Relaxed structures: InAl3As4

In InAl3As4, one Al atom in 12 (site 2 of 2) was replaced by Si, Sn or Hg. All runs used one cell of 32 atoms, in which the atoms and the lattice relaxed.

Si substituting for Al (site 2 of 2) in InAl3As4 (Pmm2), 1 in 12, relaxed in r2SCAN:
{"group": "Fmm2", "cell": {"a": 16.316, "b": 16.42, "c": 11.513}, "sites": [["Al", "4a", 0, 0, 0.875], ["Al", "8c", 0, 0.2492, 0.8766], ["Al", "16e", 0.1193, 0.1261, 0.624], ["Al", "16e", 0.1218, 0.1241, 0.1256], ["As", "8c", 0, 0.1245, 0.2573], ["As", "8c", 0, 0.125, 0.755], ["As", "8d", 0.1159, 0, 0.5033], ["As", "8d", 0.1187, 0, 0.0057], ["As", "16e", 0.1181, 0.2489, 0.0064], ["As", "16e", 0.2488, 0.1247, 0.7337], ["In", "8b", 0.25, 0.25, 0.3746], ["In", "8d", 0.25, 0, 0.3732], ["Si", "4a", 0, 0, 0.3749]]}

Si substituting for Al (site 2 of 2) in InAl3As4 (Pmm2), 1 in 12, relaxed in PBEsol:
{"group": "Fmm2", "cell": {"a": 16.279, "b": 16.42, "c": 11.484}, "sites": [["Al", "4a", 0, 0, 0.8747], ["Al", "8c", 0, 0.2493, 0.8765], ["Al", "16e", 0.1191, 0.1261, 0.6237], ["Al", "16e", 0.1217, 0.1239, 0.1257], ["As", "8c", 0, 0.1239, 0.258], ["As", "8c", 0, 0.1251, 0.7553], ["As", "8d", 0.1159, 0, 0.5031], ["As", "8d", 0.1189, 0, 0.0055], ["As", "16e", 0.1184, 0.2488, 0.0063], ["As", "16e", 0.2487, 0.1247, 0.734], ["In", "8b", 0.25, 0.25, 0.3744], ["In", "8d", 0.2499, 0, 0.373], ["Si", "4a", 0, 0, 0.3748]]}

Sn substituting for Al (site 2 of 2) in InAl3As4 (Pmm2), 1 in 12, relaxed in r2SCAN:
{"group": "Fmm2", "cell": {"a": 16.411, "b": 16.542, "c": 11.613}, "sites": [["Al", "4a", 0, 0, 0.8759], ["Al", "8c", 0, 0.2459, 0.8766], ["Al", "16e", 0.1215, 0.1265, 0.6274], ["Al", "16e", 0.1228, 0.1266, 0.1224], ["As", "8c", 0, 0.1232, 0.7549], ["As", "8c", 0, 0.1375, 0.2452], ["As", "8d", 0.1173, 0, 0.0073], ["As", "8d", 0.1251, 0, 0.514], ["As", "16e", 0.119, 0.2493, 0.5045], ["As", "16e", 0.2497, 0.125, 0.2359], ["In", "8b", 0.25, 0.25, 0.3739], ["In", "8d", 0.2476, 0, 0.8746], ["Sn", "4a", 0, 0, 0.3698]]}

Sn substituting for Al (site 2 of 2) in InAl3As4 (Pmm2), 1 in 12, relaxed in PBEsol:
{"group": "Fmm2", "cell": {"a": 16.37, "b": 16.518, "c": 11.583}, "sites": [["Al", "4a", 0, 0, 0.8754], ["Al", "8c", 0, 0.2459, 0.877], ["Al", "16e", 0.1213, 0.1268, 0.6271], ["Al", "16e", 0.1229, 0.1263, 0.1223], ["As", "8c", 0, 0.1235, 0.7549], ["As", "8c", 0, 0.1366, 0.246], ["As", "8d", 0.1174, 0, 0.007], ["As", "8d", 0.1253, 0, 0.5137], ["As", "16e", 0.1194, 0.2495, 0.5045], ["As", "16e", 0.2499, 0.1249, 0.2363], ["In", "8b", 0.25, 0.25, 0.3737], ["In", "8d", 0.2476, 0, 0.8746], ["Sn", "4a", 0, 0, 0.3703]]}

Hg substituting for Al (site 2 of 2) in InAl3As4 (Pmm2), 1 in 12, relaxed in r2SCAN:
{"group": "Fmm2", "cell": {"a": 16.379, "b": 16.407, "c": 11.637}, "sites": [["Al", "4a", 0, 0, 0.8752], ["Al", "8c", 0, 0.2488, 0.8744], ["Al", "16e", 0.1213, 0.1264, 0.123], ["Al", "16e", 0.1221, 0.1253, 0.6273], ["As", "8c", 0, 0.124, 0.7543], ["As", "8c", 0, 0.1326, 0.2464], ["As", "8d", 0.1176, 0, 0.0058], ["As", "8d", 0.1236, 0, 0.5136], ["As", "16e", 0.1188, 0.2487, 0.504], ["As", "16e", 0.2488, 0.125, 0.2364], ["Hg", "4a", 0, 0, 0.3695], ["In", "8b", 0.25, 0.25, 0.3752], ["In", "8d", 0.2499, 0, 0.3767]]}

Hg substituting for Al (site 2 of 2) in InAl3As4 (Pmm2), 1 in 12, relaxed in PBEsol:
{"group": "Fmm2", "cell": {"a": 16.355, "b": 16.38, "c": 11.609}, "sites": [["Al", "4a", 0, 0, 0.8748], ["Al", "8c", 0, 0.2488, 0.8742], ["Al", "16e", 0.1212, 0.1263, 0.1231], ["Al", "16e", 0.1222, 0.1253, 0.6271], ["As", "8c", 0, 0.124, 0.754], ["As", "8c", 0, 0.1318, 0.2471], ["As", "8d", 0.1176, 0, 0.0058], ["As", "8d", 0.1232, 0, 0.5125], ["As", "16e", 0.119, 0.2487, 0.5039], ["As", "16e", 0.2488, 0.1249, 0.2367], ["Hg", "4a", 0, 0, 0.3702], ["In", "8b", 0.25, 0.25, 0.3751], ["In", "8d", 0.2499, 0, 0.8771]]}
